Relaxed structures: Co2Pd

The outermost plane of Pd on both faces of a (110) film of Co2Pd was replaced by Cu, Ag or Ir. The film has 12 atoms in its cell. They relaxed, at the in-plane lattice that an earlier step gave it.

A (110) film of Co2Pd, about 7 Å thick ({100} on the underlying cubic axes), spin-polarized, relaxed in PBEsol (GPAW):
12
Lattice="3.6825 0 0 -1.8412 5.2651 0 0 0 18.5237" pbc="T T F"
Pd 0 0 6.373
Co 1.841 1.916 6.631
Co 0 3.35 6.631
Pd 1.841 0 8.289
Co 0 1.832 8.362
Co 1.841 3.433 8.362
Pd 0 0 10.235
Co 1.841 1.832 10.162
Co 0 3.433 10.162
Co 0 1.916 11.893
Co 1.841 3.35 11.893
Pd 1.841 0 12.151

A (110) film of Co2Pd, about 7 Å thick ({100} on the underlying cubic axes), with Cu for the outermost Pd, spin-polarized, relaxed in PBEsol (GPAW):
12
Lattice="3.6825 0 0 -1.8412 5.2651 0 0 0 18.7501" pbc="T T F"
Cu 0 0 6.656
Co 1.841 1.923 6.754
Co 0 3.342 6.754
Pd 1.841 0 8.388
Co 0 1.836 8.481
Co 1.841 3.429 8.481
Co 1.841 1.836 10.269
Co 0 3.429 10.269
Pd 0 0 10.362
Co 0 1.923 11.997
Co 1.841 3.342 11.997
Cu 1.841 0 12.094

A (110) film of Co2Pd, about 7 Å thick ({100} on the underlying cubic axes), with Ag for the outermost Pd, spin-polarized, relaxed in PBEsol (GPAW):
12
Lattice="3.6825 0 0 -1.8412 5.2651 0 0 0 18.7501" pbc="T T F"
Ag 0 0 6.356
Co 1.841 1.962 6.748
Co 0 3.303 6.748
Pd 1.841 0 8.377
Co 0 1.835 8.5
Co 1.841 3.431 8.5
Co 1.841 1.835 10.25
Co 0 3.431 10.25
Pd 0 0 10.373
Co 0 1.962 12.002
Co 1.841 3.303 12.002
Ag 1.841 0 12.394

A (110) film of Co2Pd, about 7 Å thick ({100} on the underlying cubic axes), with Ir for the outermost Pd, spin-polarized, relaxed in PBEsol (GPAW):
12
Lattice="3.6825 0 0 -1.8412 5.2651 0 0 0 18.7501" pbc="T T F"
Ir 0 0 6.612
Co 1.841 1.822 6.682
Co 0 3.443 6.682
Pd 1.841 0 8.442
Co 0 1.846 8.407
Co 1.841 3.419 8.407
Pd 0 0 10.308
Co 1.841 1.846 10.343
Co 0 3.419 10.343
Ir 1.841 0 12.138
Co 0 1.822 12.068
Co 1.841 3.443 12.068
